Cubic Sc2Co21B6 from first principles

The starting structure is Materials Project mp-1193429.

Method
VASP relaxed the atoms and the lattice in PBE, with PBE PAW potentials (B, Sc_sv, Co), a 520 eV cutoff, Gaussian smearing of 0.1 eV and 5×5×5 k-points along the computed cell's own vectors. The spins are collinear and spin–orbit coupling is left out, so no moment has an orbital part. An atom's moment is the part within a sphere round it, so the atoms' moments needn't add up to the cell's. In a test, such moments on V to Ni lay typically 0.2 to 0.4 μB from measured ordered moments.

Computing times, on virtual CPUs of a shared server
Method | k-points | Work | Runs | Total CPU time
PBE (VASP) | 5×5×5 | 1 cell of 29 atoms, relaxed | 2 | 57 min
A total includes any relaxation, mostly from another method's geometry, and further runs for band edges, spin states, other properties or references, whose cells and meshes can differ.

The PBE formation energy is against the pure elements, each relaxed by the same method, and has no fitted corrections. In a test on known compounds, such values lay typically 0.05 eV per atom from measured enthalpies, and over 0.18 in one case of ten. It doesn't show whether the crystal is stable against other compounds.

Results
Net spin moment of the 29-atom cell: PBE gives 21.08 μB
Formation energy: PBE gives −0.262 eV/atom
Volume: PBE gives 10.09 Å³ per atom

In PBE the state given has parallel spins, and no gap or one of under 0.1 eV. Its spins started with sizes of 2.5 μB on Co. The crystal was relaxed from a start with parallel spins. No other order was tried, so the true one is left open. The relaxation kept the symmetry of the atoms and their starting spins. Any distortions of under 0.02 Å were then averaged out.

Structure
The crystal is cubic, Fm-3m (No. 225), with a = 10.540 Å. These and the sites are of the conventional cell, and the computed one has 29 atoms.

Element | Site | Position | Spin moment in PBE (μB)
B | 24e | 0, 0, 0.2742 | −0.07
Sc | 8c | 1/4, 1/4, 1/4 | −0.23
Co | 4a | 0, 0, 0 | 1.64
Co | 32f | 0.1145, 0.1145, 0.3855 | 0.70
Co | 48h | 0, 0.1687, 0.1687 | 1.27